Crystal record: As2Sb2SeTe5 (Pm)

As2Sb2SeTe5 was modelled from Bi2Sb2SeTe5 (Pm; itself made from Sb2Te3 by substitution) by replacing Bi by As.

We optimised the atoms and lattice with plane-wave PBE in VASP, keeping the symmetry. We then ran the hybrid HSE06@PBE (GPAW) on the result. For comparison we relaxed it with the machine-learned potential PET-MAD-S 1.6 and TPSS (VASP).

Computing times, on virtual CPUs of a shared server
Method | k-points | One run
PBE (VASP) | 4×6×3 | not given
TPSS (VASP) | 4×6×3 | not given
HSE06@PBE (GPAW) | 2×3×2 | 2.3 min on 2 CPUs
PET-MAD-S 1.6 | n/a | under 1 s on 1 CPU
One run is the wall time to compute the 10-atom cell from scratch, at fixed geometry with those k-points, plus any analysis of its bands, orbitals and charges, which differs between methods.

The HSE06@PBE k-mesh misses a band edge, which was reached by a step of 0.38 eV along the PBE bands. Spin-orbit coupling is left out of the properties listed below, though the crystal holds Te.

The crystal is monoclinic (Pm). Its primitive cell in POSCAR format:
As2Sb2SeTe5
1.0
7.2404 0 0.0673
0 4.1705 0
-2.3347 0 10.2854
Se Sb Te As
1 2 5 2
Direct
0.7378 0.5 0.6802
0.3987 0 0.1951
0.8841 0.5 0.1763
0.7794 0 0.3579
0.2201 0 0.6537
0.9952 0 0.9841
0.2774 0.5 0.3604
0.4972 0.5 0.9811
0.6255 0 0.8199
0.0846 0.5 0.7912

Sb has 6 Te at 2.92 to 3.28 Å.

Property | PBE | HSE06@PBE | PET-MAD-S 1.6 | TPSS
Band gap (eV) | 0.35 | 0.63 | n/a | 0.34
Formation energy (eV/atom) | −0.064 | n/a | −0.060 | −0.064
Volume per atom (Å³) | 31.12 | n/a | 30.80 | 30.49
Harmonic-mean electron mass (m_e) | 0.250 | n/a | n/a | 0.551
Harmonic-mean hole mass (m_e) | 0.14 | n/a | n/a | 0.11

In PBE the gap is nearly direct.

At 0 K, PET-MAD-S 1.6 finds it unstable, with imaginary vibration at the zone centre (down to 36i cm⁻¹).